Crystal record: Mn4ZrTiSe8 (P-1)

This crystal was built from Mn2TiSe4 (C2/m) by replacing 50% of the Ti by Zr in an ordered pattern.

Structure relaxed by r2SCAN in the program VASP. Relaxed separately: PBEsol (GPAW) and the machine-learned potential PET-OMat-S.

Computing times, on virtual CPUs of a shared Intel Xeon server
Method | k-points | One run
r2SCAN (VASP) | 6×6×5 | not given
r2SCAN (GPAW) | 6×6×5 | 33 min on 8 CPUs
PBEsol (GPAW) | 6×6×5 | 10 min on 8 CPUs
MS-PBEl (VASP) | 6×6×5 | not given
HSE06 (VASP) | 3×3×3 | not given
PET-OMat-S | n/a | under 1 s on 1 CPU
PBEsol+DMFT (w2dynamics) | 6×6×6 | not given
One run is the wall time to compute the 14-atom cell from scratch, at fixed geometry with those k-points, plus any analysis of its bands, orbitals and charges, which differs between methods. DMFT's k-points and times are for primitive cells, which can have fewer atoms, and one run covers its bands and all the iterations of its loop.

r2SCAN tends to overstate a metal's moments. The formation energy's elemental references include antiferromagnetic fcc Mn. Bulk Mn4ZrTiSe8 was computed with parallel spins. At its relaxed geometry under PBEsol, one antiparallel start ends within 15 meV per magnetic atom, so the true order is left open. That test may not hold for r2SCAN, which finds much larger moments.

Method | Formation energy (eV/atom) | Spin moment per atom (μB) | Volume per atom (Å³) | Bulk modulus (GPa)
r2SCAN | −1.086 | 1.43 | 21.91 | n/a
PBEsol | −0.689 | 1.08 | 19.26 | n/a
PET-OMat-S | −0.743 | n/a | 21.15 | 40

It has no band gap in r2SCAN, and the states at the Fermi level are mainly Se p, Ti d and Mn d. Dynamical mean-field theory (PBEsol+DMFT in w2dynamics; U = 6 eV and J = 0.76 eV on Mn d; U = 3.7 eV and J = 0.57 eV on Ti d; a static U of 3 eV on Se p) describes the paramagnet at 600 K. Such results depend on U and J, and a gap is typically 0.6 eV off. The paramagnet is an insulator, whose states are 24% Ti and Mn d just below the gap and 77% just above. It has a gap of about 0.2 eV and unscreened d moments of up to 4.4 μB.

At 0 K, PET-OMat-S finds no imaginary vibration at the zone centre. Its r2SCAN energy of mixing from Mn2TiSe4 and Mn2ZrSe4 in the C2/m structure is +5 meV/atom.

The crystal is triclinic (P-1). Its primitive cell in POSCAR format:
Mn4ZrTiSe8
1.0
6.7928 1.9068 0.1033
3.6849 -1.8726 5.9853
-0.0067 -7.6015 -0.0309
Zr Ti Mn Se
1 1 4 8
Direct
0 0 0
0 0 0.5
0.2442 0.3012 0.9787
0.2448 0.2946 0.4879
0.7552 0.7054 0.5121
0.7558 0.6988 0.0213
0.7926 0.4437 0.8372
0.799 0.4293 0.3455
0.201 0.5707 0.6545
0.2074 0.5563 0.1628
0.707 0.0243 0.1751
0.7105 0.0257 0.6651
0.2895 0.9743 0.3349
0.293 0.9757 0.8249